Relaxed structures: Au4CuGa2

One point defect at a time was put into Au4CuGa2: Ga-on-Cu antisite; Au vacancy (13-fold site). The perfect cell has 28 atoms. Its lattice was held, and the atoms relaxed.

Au4CuGa2 (Pbam), relaxed in r2SCAN+D3(BJ)-ATM:
{"group": "Pbam", "cell": {"a": 6.091, "b": 12.042, "c": 3.139}, "sites": [["Au", "4g", 0.0086, 0.2296, 0], ["Au", "4h", 0.1855, 0.5902, 0.5], ["Cu", "2a", 0, 0, 0], ["Ga", "4h", 0.2391, 0.381, 0.5]]}

A neutral Ga-on-Cu antisite in Au4CuGa2 (Pbam), 28-atom cell, relaxed in r2SCAN:
{"group": "C2/m", "cell": {"a": 12.198, "b": 6.334, "c": 12.06, "beta": 90.0}, "sites": [["Au", "4i", 0.0117, 0, 0.7744], ["Au", "4i", 0.0131, 0.5, 0.2294], ["Au", "4i", 0.2246, 0, 0.2713], ["Au", "4i", 0.249, 0.5, 0.2695], ["Au", "8j", 0.1007, 0.263, 0.5994], ["Au", "8j", 0.1535, 0.2507, 0.0829], ["Cu", "2b", 0, 0.5, 0], ["Cu", "4i", 0.2431, 0, 0.5002], ["Ga", "2a", 0, 0, 0], ["Ga", "8j", 0.1118, 0.2594, 0.3903], ["Ga", "8j", 0.1398, 0.2769, 0.8698]]}

A neutral Ga-on-Cu antisite in Au4CuGa2 (Pbam), 28-atom cell, relaxed in PBEsol:
{"group": "C2/m", "cell": {"a": 12.162, "b": 6.202, "c": 12.029, "beta": 90.0}, "sites": [["Au", "4i", 0.0049, 0, 0.7725], ["Au", "4i", 0.0149, 0.5, 0.229], ["Au", "4i", 0.2306, 0, 0.2717], ["Au", "4i", 0.2491, 0, 0.7306], ["Au", "8j", 0.1008, 0.2624, 0.6009], ["Au", "8j", 0.1548, 0.2506, 0.0846], ["Cu", "2b", 0, 0.5, 0], ["Cu", "4i", 0.2441, 0, 0.5008], ["Ga", "2a", 0, 0, 0], ["Ga", "8j", 0.1113, 0.257, 0.3913], ["Ga", "8j", 0.1382, 0.2726, 0.8712]]}

A neutral Ga-on-Cu antisite in Au4CuGa2 (Pbam), 28-atom cell, relaxed in r2SCAN+D3(BJ)-ATM:
{"group": "C2/m", "cell": {"a": 12.182, "b": 6.278, "c": 12.042, "beta": 90.0}, "sites": [["Au", "4i", 0.0088, 0, 0.774], ["Au", "4i", 0.014, 0.5, 0.2297], ["Au", "4i", 0.2277, 0, 0.2714], ["Au", "4i", 0.2495, 0, 0.7311], ["Au", "8j", 0.0995, 0.2614, 0.5988], ["Au", "8j", 0.1545, 0.2506, 0.0829], ["Cu", "2b", 0, 0.5, 0], ["Cu", "4i", 0.2439, 0, 0.5002], ["Ga", "2a", 0, 0, 0], ["Ga", "8j", 0.1127, 0.259, 0.39], ["Ga", "8j", 0.1387, 0.2756, 0.8702]]}

A neutral Au vacancy (13-fold site) in Au4CuGa2 (Pbam), 28-atom cell, relaxed in r2SCAN:
27
Lattice="0 0 6.3342 6.099 0 3.1671 0 12.0596 0" pbc="T T T"
Au 1.791 1.19 1.489
Ga 1.41 4.545 1.649
Au 1.172 7.111 1.632
Ga 1.612 10.692 1.591
Cu 0.005 0.056 3.167
Au 3.177 3.151 3.167
Cu 3.066 5.996 3.167
Au 3.113 8.817 3.167
Au 0.013 9.32 3.167
Cu 6.043 12.015 3.167
Ga 4.543 1.468 4.631
Ga 1.41 4.545 4.685
Au 4.957 4.867 4.686
Au 1.172 7.111 4.702
Ga 1.612 10.692 4.743
Au 1.791 1.19 4.845
Ga 4.686 7.42 4.758
Au 4.182 10.986 4.805
Au 6.021 2.78 6.334
Au 2.944 3.33 6.334
Cu 3.038 6.026 6.334
Au 3.045 8.758 6.334
Au 0.049 9.263 6.334
Ga 4.686 7.42 7.911
Au 4.182 10.986 7.864
Ga 4.543 1.468 8.038
Au 4.957 4.867 7.983

A neutral Au vacancy (13-fold site) in Au4CuGa2 (Pbam), 28-atom cell, relaxed in PBEsol:
27
Lattice="0 0 6.2024 6.0809 0 3.1012 0 12.0288 0" pbc="T T T"
Au 1.786 1.211 1.461
Ga 1.4 4.54 1.547
Au 1.172 7.112 1.58
Ga 1.618 10.681 1.55
Cu 0.011 0.051 3.101
Au 3.13 3.167 3.101
Cu 3.042 5.979 3.101
Au 3.049 8.788 3.101
Au 6.068 9.249 3.101
Cu 6.031 12.001 3.101
Ga 4.515 1.458 4.551
Au 4.938 4.834 4.583
Au 1.172 7.112 4.623
Au 1.786 1.211 4.741
Ga 1.4 4.54 4.656
Ga 4.671 7.391 4.662
Ga 1.618 10.681 4.652
Au 4.19 10.928 4.695
Au 6.069 2.777 6.202
Au 3.054 3.29 6.202
Cu 3.047 6.004 6.202
Au 2.991 8.752 6.202
Au 6.073 9.283 6.202
Ga 4.671 7.391 7.743
Au 4.19 10.928 7.71
Au 4.938 4.834 7.822
Ga 4.515 1.458 7.854

A neutral Au vacancy (13-fold site) in Au4CuGa2 (Pbam), 28-atom cell, relaxed in r2SCAN+D3(BJ)-ATM:
27
Lattice="0 0 6.2776 6.091 0 3.1388 0 12.0423 0" pbc="T T T"
Au 1.814 1.179 1.485
Ga 1.425 4.53 1.615
Au 1.153 7.089 1.61
Ga 1.595 10.67 1.579
Cu 0.001 0.052 3.139
Au 3.189 3.164 3.139
Cu 3.063 5.991 3.139
Au 3.065 8.805 3.139
Cu 6.046 12.004 3.139
Ga 4.558 1.474 4.586
Au 4.972 4.871 4.647
Ga 1.425 4.53 4.662
Au 1.153 7.089 4.668
Ga 4.661 7.417 4.716
Ga 1.595 10.67 4.699
Au 1.814 1.179 4.792
Au 4.161 10.98 4.753
Au 6.051 2.777 6.278
Au 2.988 3.307 6.278
Cu 3.039 6.013 6.278
Au 3.007 8.757 6.278
Au 0.01 9.25 6.278
Au 6.068 9.297 6.278
Ga 4.661 7.417 7.839
Au 4.161 10.98 7.803
Au 4.972 4.871 7.908
Ga 4.558 1.474 7.969
